Relaxed structures: Ti3AlC2

Biaxial strain was applied to Ti3AlC2 in the (0001) plane. Positive strain is tensile. The atoms and the rest of the lattice relaxed, so that the only stress is the imposed one.

Ti3AlC2 (P63/mmc), -1.5% biaxial strain in the (0001) plane, relaxed in PBEsol (VASP):
{"group": "P6_3/mmc", "cell": {"a": 3.005, "c": 18.641}, "sites": [["Al", "2b", 0, 0, 0.25], ["C", "4f", "1/3", "2/3", 0.069], ["Ti", "2a", 0, 0, 0], ["Ti", "4f", "1/3", "2/3", 0.6272]]}

Ti3AlC2 (P63/mmc), -0.75% biaxial strain in the (0001) plane, relaxed in PBEsol (VASP):
{"group": "P6_3/mmc", "cell": {"a": 3.028, "c": 18.574}, "sites": [["Al", "2b", 0, 0, 0.25], ["C", "4f", "1/3", "2/3", 0.0691], ["Ti", "2a", 0, 0, 0], ["Ti", "4f", "1/3", "2/3", 0.627]]}

Ti3AlC2 (P63/mmc), +0.75% biaxial strain in the (0001) plane, relaxed in PBEsol (VASP):
{"group": "P6_3/mmc", "cell": {"a": 3.074, "c": 18.441}, "sites": [["Al", "2b", 0, 0, 0.25], ["C", "4f", "1/3", "2/3", 0.0693], ["Ti", "2a", 0, 0, 0], ["Ti", "4f", "1/3", "2/3", 0.6268]]}

Ti3AlC2 (P63/mmc), +1.5% biaxial strain in the (0001) plane, relaxed in PBEsol (VASP):
{"group": "P6_3/mmc", "cell": {"a": 3.097, "c": 18.376}, "sites": [["Al", "2b", 0, 0, 0.25], ["C", "4f", "1/3", "2/3", 0.0694], ["Ti", "2a", 0, 0, 0], ["Ti", "4f", "1/3", "2/3", 0.6266]]}

Ti3AlC2 (P63/mmc), +1.5% biaxial strain in the (0001) plane, other dimensions held, relaxed in PBEsol (VASP):
{"group": "P6_3/mmc", "cell": {"a": 3.097, "c": 18.507}, "sites": [["Al", "2b", 0, 0, 0.25], ["C", "4f", "1/3", "2/3", 0.0692], ["Ti", "2a", 0, 0, 0], ["Ti", "4f", "1/3", "2/3", 0.6262]]}
